Relaxed structures: SiO2

A uniaxial stress strained SiO2 along [010]. Positive strain is tensile. The atoms and the rest of the lattice relaxed, so that the only stress is the imposed one.

SiO2 (Cmce), unstable to distortion according to a learned potential, relaxed in PBEsol (Quantum ESPRESSO):
{"group": "Cmce", "cell": {"a": 9.101, "b": 10.204, "c": 8.997}, "sites": [["O", "8c", 0.25, 0.25, 0], ["O", "8d", 0.1794, 0, 0], ["O", "8e", 0.25, 0.1145, 0.25], ["O", "8f", 0, 0.1758, 0.1199], ["Si", "16g", 0.17, 0.1352, 0.0921]]}

SiO2 (Cmce), +0.5% uniaxial strain along [010], relaxed in PBEsol (Quantum ESPRESSO):
{"group": "Cmce", "cell": {"a": 9.086, "b": 10.254, "c": 9.002}, "sites": [["O", "8c", 0.25, 0.25, 0], ["O", "8d", 0.1833, 0, 0], ["O", "8e", 0.25, 0.1154, 0.25], ["O", "8f", 0, 0.1733, 0.1177], ["Si", "16g", 0.1709, 0.1347, 0.0914]]}

SiO2 (Cmce), +1% uniaxial strain along [010], relaxed in PBEsol (Quantum ESPRESSO):
{"group": "Cmce", "cell": {"a": 9.069, "b": 10.305, "c": 9.009}, "sites": [["O", "8c", 0.25, 0.25, 0], ["O", "8d", 0.1881, 0, 0], ["O", "8e", 0.25, 0.1165, 0.25], ["O", "8f", 0, 0.1703, 0.1152], ["Si", "16g", 0.172, 0.1342, 0.0907]]}

SiO2 (Cmce), +1.5% uniaxial strain along [010], relaxed in PBEsol (Quantum ESPRESSO):
{"group": "Cmce", "cell": {"a": 9.035, "b": 10.356, "c": 9.036}, "sites": [["O", "8c", 0.25, 0.25, 0], ["O", "8d", 0.1971, 0, 0], ["O", "8e", 0.25, 0.1185, 0.25], ["O", "8f", 0, 0.1646, 0.1109], ["Si", "16g", 0.1741, 0.1332, 0.0897]]}

SiO2 (Cmce), +1.5% uniaxial strain along [010], other dimensions held, relaxed in PBEsol (Quantum ESPRESSO):
{"group": "Cmce", "cell": {"a": 9.101, "b": 10.356, "c": 8.997}, "sites": [["O", "8c", 0.25, 0.25, 0], ["O", "8d", 0.1912, 0, 0], ["O", "8e", 0.25, 0.1178, 0.25], ["O", "8f", 0, 0.1676, 0.1127], ["Si", "16g", 0.1725, 0.1339, 0.09]]}
